Relaxed structures: IrF4

Films of IrF4 with (010) faces were cut to different thicknesses. Each has the bulk's composition, and bare surfaces. The in-plane lattice was held at the bulk's, and all atoms relaxed.

IrF4 (Fdd2), spin-polarized, relaxed in HSE06:
{"group": "Fdd2", "cell": {"a": 9.278, "b": 9.64, "c": 6.031}, "sites": [["F", "16b", 0.117, 0.4144, 0.7073], ["F", "16b", 0.1182, 0.4137, 0.2565], ["Ir", "8a", 0, 0, 0.0026]]}

The (010) surface of IrF4 (Fdd2), 9.5 Å film, spin-polarized, relaxed in HSE06:
20
Lattice="5.5323 0.0954 0 -2.3238 5.0215 0 0 0 21.8927" pbc="T T F"
F -0.4 2.79 5.33
F 3.849 0.755 6.067
Ir 4.071 2.438 6.741
F -1.315 4.023 7.424
F 2.907 1.907 8.191
F 1.658 4.247 8.758
F 0.305 1.977 8.904
Ir 1.866 2.678 9.717
F 3.43 3.222 10.559
F 1.99 0.882 10.669
F 0.828 3.393 11.224
F 4.592 0.711 11.334
Ir 3.027 0.167 12.176
F -0.857 4.488 12.989
F 2.82 1.736 13.135
F 1.745 4.417 13.702
F -0.153 1.512 14.469
Ir 2.909 4.949 15.152
F 2.687 3.266 15.825
F 0.762 0.279 16.562

The (010) surface of IrF4 (Fdd2), 9.5 Å film, spin-polarized, relaxed in PBEsol:
20
Lattice="5.5152 -0.0001 0 -2.4023 4.9646 0 0 0 21.8927" pbc="T T F"
F -0.244 3.054 5.606
F 4.005 0.802 6.109
Ir 4.052 2.476 6.857
F -1.499 4.118 7.67
F 2.745 1.762 8.174
F 1.474 4.079 8.856
F 0.174 1.773 9.028
Ir 1.777 2.465 9.734
F 3.397 2.981 10.5
F 2.008 0.619 10.572
F 0.807 3.102 11.321
F 4.598 0.499 11.393
Ir 0.576 4.947 12.159
F -1.027 4.255 12.865
F 2.675 1.596 13.036
F 1.544 4.244 13.719
F -0.298 1.636 14.223
Ir 2.851 4.958 15.036
F 2.804 3.284 15.784
F 0.957 0.572 16.286

The (010) surface of IrF4 (Fdd2), 9.5 Å film, spin-polarized, relaxed in r2SCAN:
20
Lattice="5.4343 -0.0259 0 -2.3903 4.8805 0 0 0 21.8927" pbc="T T F"
F -0.3 2.976 5.457
F 3.832 0.725 5.996
Ir 3.955 2.395 6.748
F -1.423 4.052 7.587
F 2.7 1.72 8.12
F 1.457 4.034 8.838
F 0.145 1.733 9.023
Ir 1.757 2.42 9.712
F 3.386 2.938 10.461
F 2.003 0.588 10.565
F 0.808 3.029 11.328
F 4.581 0.498 11.432
Ir 0.562 4.86 12.181
F -1.05 4.173 12.869
F 2.652 1.594 13.055
F 1.505 4.16 13.773
F -0.228 1.612 14.305
Ir 2.76 4.836 15.145
F 2.636 3.165 15.897
F 0.895 0.535 16.436

The (010) surface of IrF4 (Fdd2), 11.9 Å film, spin-polarized, relaxed in HSE06:
25
Lattice="5.5323 0.0954 0 -2.3238 5.0215 0 0 0 24.2798" pbc="T T F"
F -0.578 2.842 5.344
F 3.629 0.819 6.047
Ir 3.844 2.503 6.721
F -1.557 4.089 7.404
F 2.64 1.981 8.143
F 1.421 4.328 8.769
F 0.065 2.062 8.932
Ir 1.65 2.745 9.704
F 3.247 3.281 10.497
F 1.814 0.947 10.621
F 4.442 0.75 11.264
F 0.673 3.461 11.257
Ir 2.904 0.268 12.14
F 2.668 1.862 13.015
F -1.106 4.577 13.023
F 1.666 4.604 13.659
F -0.065 1.793 13.782
Ir 0.148 0.123 14.576
F 3.432 3.515 15.348
F 1.673 0.606 15.511
F 4.561 0.776 16.137
F 0.431 2.842 16.876
Ir 4.507 2.087 17.559
F 3.085 1.16 18.233
F -1.118 3.181 18.936

The (010) surface of IrF4 (Fdd2), 11.9 Å film, spin-polarized, relaxed in PBEsol:
25
Lattice="5.5152 -0.0001 0 -2.4023 4.9646 0 0 0 24.2798" pbc="T T F"
F -0.499 3.171 5.582
F 3.751 0.918 6.077
Ir 3.819 2.582 6.846
F -1.709 4.214 7.681
F 2.522 1.86 8.169
F 1.262 4.182 8.862
F -0.042 1.885 9.03
Ir 1.563 2.567 9.739
F 3.195 3.079 10.486
F 1.782 0.732 10.583
F 4.423 0.575 11.315
F 0.607 3.218 11.329
Ir 2.822 0.103 12.14
F 2.55 1.749 12.965
F -1.327 4.43 12.951
F 1.439 4.405 13.697
F -0.177 1.735 13.794
Ir 0.074 0.043 14.541
F 3.272 3.266 15.25
F 1.658 0.475 15.418
F 4.535 0.598 16.111
F 0.579 2.78 16.598
Ir -0.895 2.08 17.434
F 3.152 1.294 18.202
F -0.887 3.415 18.698

The (010) surface of IrF4 (Fdd2), 11.9 Å film, spin-polarized, relaxed in r2SCAN:
25
Lattice="5.4343 -0.0259 0 -2.3903 4.8805 0 0 0 24.2798" pbc="T T F"
F -0.549 3.114 5.442
F 3.569 0.865 5.953
Ir 3.71 2.522 6.732
F -1.652 4.165 7.595
F 2.46 1.831 8.1
F 1.222 4.142 8.832
F -0.095 1.85 9.005
Ir 1.522 2.521 9.698
F 3.16 3.032 10.441
F 1.775 0.69 10.528
F 4.393 0.553 11.341
F 0.584 3.129 11.33
Ir 2.785 0.095 12.14
F 2.496 1.742 12.939
F -1.35 4.341 12.95
F -0.169 1.738 13.838
F 1.37 4.325 13.752
Ir 0.085 0.04 14.582
F 3.228 3.148 15.275
F 1.674 0.477 15.448
F 4.489 0.559 16.18
F 0.556 2.781 16.685
Ir -0.868 2.011 17.548
F 3.137 1.136 18.327
F -0.87 3.315 18.838

The (010) surface of IrF4 (Fdd2), 14.3 Å film, spin-polarized, relaxed in HSE06:
30
Lattice="5.5323 0.0954 0 -2.3238 5.0215 0 0 0 26.6669" pbc="T T F"
F -0.458 2.721 5.343
F 3.739 0.702 6.039
Ir 3.946 2.389 6.708
F -1.464 3.978 7.384
F 2.73 1.873 8.121
F 1.516 4.221 8.77
F 0.162 1.954 8.932
Ir 1.754 2.632 9.693
F 3.359 3.163 10.472
F 1.933 0.823 10.589
F 4.556 0.632 11.263
F 0.794 3.344 11.26
Ir 3.005 0.158 12.126
F 2.76 1.769 12.975
F -1.01 4.484 12.989
F -0.006 1.721 13.692
F 1.756 4.532 13.678
Ir 0.239 0.11 14.541
F 1.789 0.584 15.404
F 3.56 3.391 15.407
F 4.699 0.871 16.077
F 0.593 3.116 16.195
Ir -1.012 2.585 16.974
F 2.928 2.002 17.735
F -1.25 4.173 17.897
F -0.036 1.825 18.545
F 1.302 4.026 19.283
Ir 1.18 2.341 19.959
F 0.973 0.654 20.628
F 2.308 2.769 21.324

The (010) surface of IrF4 (Fdd2), 14.3 Å film, spin-polarized, relaxed in PBEsol:
30
Lattice="5.5152 -0.0001 0 -2.4023 4.9646 0 0 0 26.6669" pbc="T T F"
F -0.362 3.06 5.59
F 3.894 0.806 6.096
Ir 3.953 2.475 6.855
F -1.581 4.112 7.68
F 2.654 1.755 8.177
F 1.39 4.075 8.854
F 0.085 1.78 9.028
Ir 1.687 2.466 9.74
F 3.317 2.98 10.493
F 1.897 0.632 10.595
F 4.542 0.469 11.307
F 0.721 3.12 11.321
Ir 2.947 0.004 12.144
F 2.685 1.661 12.962
F -1.174 4.316 12.979
F -0.072 1.661 13.705
F 1.583 4.316 13.688
Ir 0.189 0.004 14.523
F 3.478 3.12 15.345
F 1.784 0.469 15.36
F 4.655 0.632 16.072
F 0.56 2.98 16.174
Ir -1.07 2.466 16.927
F 2.842 1.78 17.639
F -1.368 4.075 17.813
F -0.104 1.755 18.49
F 1.176 4.112 18.987
Ir 1.196 2.475 19.812
F 1.136 0.806 20.571
F 2.395 3.06 21.077

The (010) surface of IrF4 (Fdd2), 14.3 Å film, spin-polarized, relaxed in r2SCAN:
30
Lattice="5.4343 -0.0259 0 -2.3903 4.8805 0 0 0 26.6669" pbc="T T F"
F -0.395 3.016 5.446
F 3.733 0.758 5.946
Ir 3.854 2.417 6.724
F -1.528 4.063 7.584
F 2.592 1.72 8.079
F 1.35 4.027 8.816
F 0.038 1.732 8.995
Ir 1.657 2.407 9.68
F 3.298 2.918 10.417
F 1.917 0.574 10.508
F 4.535 0.427 11.329
F 0.72 3.014 11.314
Ir 0.529 4.863 12.122
F 2.635 1.642 12.908
F -1.22 4.244 12.912
F -0.082 1.654 13.759
F 1.497 4.231 13.755
Ir -2.188 4.876 14.544
F 1.818 0.44 15.338
F 3.437 3.001 15.353
F 4.634 0.561 16.159
F 0.581 2.931 16.25
Ir -1.06 2.419 16.986
F 2.755 1.719 17.671
F -1.367 4.04 17.851
F -0.125 1.733 18.588
F 1.189 4.05 19.083
Ir 1.137 2.43 19.943
F 1.016 0.771 20.72
F 2.322 3.003 21.221

The (010) surface of IrF4 (Fdd2), 16.7 Å film, spin-polarized, relaxed in HSE06:
35
Lattice="5.5323 0.0954 0 -2.3238 5.0215 0 0 0 29.0539" pbc="T T F"
F -0.613 2.787 5.326
F 3.593 0.763 6.024
Ir 3.796 2.451 6.692
F -1.619 4.04 7.369
F 2.583 1.931 8.107
F 1.371 4.278 8.763
F 0.017 2.011 8.924
Ir 1.611 2.687 9.681
F 3.218 3.217 10.457
F 1.795 0.875 10.573
F 4.416 0.685 11.258
F 0.655 3.397 11.252
Ir 2.861 0.213 12.113
F 2.612 1.826 12.957
F -1.162 4.54 12.964
F -0.152 1.776 13.683
F 1.608 4.593 13.673
Ir 0.101 0.161 14.527
F 1.665 0.636 15.371
F 3.434 3.448 15.381
F 4.593 0.932 16.089
F 0.506 3.146 16.097
Ir -1.055 2.668 16.941
F 2.772 2.069 17.802
F -1.307 4.273 17.796
F 0.006 1.997 18.481
F 1.494 4.298 18.597
Ir 1.717 2.621 19.373
F 1.802 0.891 20.13
F 3.254 3.097 20.291
F 0.613 3.166 20.947
F 4.341 0.302 21.685
Ir 0.553 4.484 22.362
F -0.878 3.567 23.03
F 2.775 0.662 23.728

The (010) surface of IrF4 (Fdd2), 16.7 Å film, spin-polarized, relaxed in PBEsol:
35
Lattice="5.5152 -0.0001 0 -2.4023 4.9646 0 0 0 29.0539" pbc="T T F"
F -0.497 3.126 5.593
F 3.756 0.873 6.1
Ir 3.815 2.543 6.857
F -1.719 4.181 7.68
F 2.513 1.826 8.178
F 1.25 4.145 8.85
F -0.055 1.85 9.026
Ir 1.546 2.537 9.739
F 3.175 3.052 10.495
F 1.753 0.705 10.598
F 4.397 0.543 11.298
F 0.578 3.193 11.32
Ir 2.808 0.076 12.144
F 2.548 1.73 12.965
F -1.308 4.386 12.987
F -0.218 1.726 13.697
F 1.448 4.382 13.684
Ir 0.049 0.079 14.527
F 1.649 0.556 15.357
F 3.313 3.212 15.37
F 4.518 0.733 16.067
F 0.448 3.048 16.089
Ir -1.155 2.561 16.91
F 2.622 1.911 17.734
F -1.426 4.195 17.756
F -0.128 1.885 18.456
F 1.365 4.187 18.559
Ir 1.61 2.497 19.315
F 1.689 0.756 20.028
F 3.187 2.93 20.203
F 0.549 3.057 20.876
F 4.512 0.273 21.374
Ir 0.627 4.542 22.197
F -0.85 3.761 22.954
F 3.031 0.914 23.461

The (010) surface of IrF4 (Fdd2), 16.7 Å film, spin-polarized, relaxed in r2SCAN:
35
Lattice="5.4343 -0.0259 0 -2.3903 4.8805 0 0 0 29.0539" pbc="T T F"
F -0.506 3.111 5.471
F 3.632 0.844 5.954
Ir 3.725 2.506 6.73
F -1.68 4.154 7.589
F 2.447 1.803 8.066
F 1.195 4.102 8.807
F -0.113 1.804 8.985
Ir 1.505 2.48 9.668
F 3.147 2.992 10.403
F 1.764 0.644 10.489
F 4.375 0.496 11.316
F 0.565 3.083 11.302
Ir 2.758 0.052 12.107
F 2.469 1.713 12.886
F -1.384 4.317 12.894
F -0.258 1.726 13.746
F 1.335 4.3 13.741
Ir 0.041 0.066 14.527
F 1.665 0.52 15.308
F 3.289 3.075 15.313
F 4.488 0.634 16.16
F 0.467 2.969 16.168
Ir -1.155 2.506 16.947
F -1.459 4.155 17.738
F 2.529 1.851 17.752
F -0.189 1.868 18.565
F 1.322 4.136 18.65
Ir 1.577 2.435 19.386
F 1.673 0.684 20.069
F 3.172 2.862 20.247
F 0.557 2.988 20.988
F 4.471 0.297 21.465
Ir 0.634 4.445 22.324
F -0.822 3.637 23.099
F 3.021 0.9 23.583
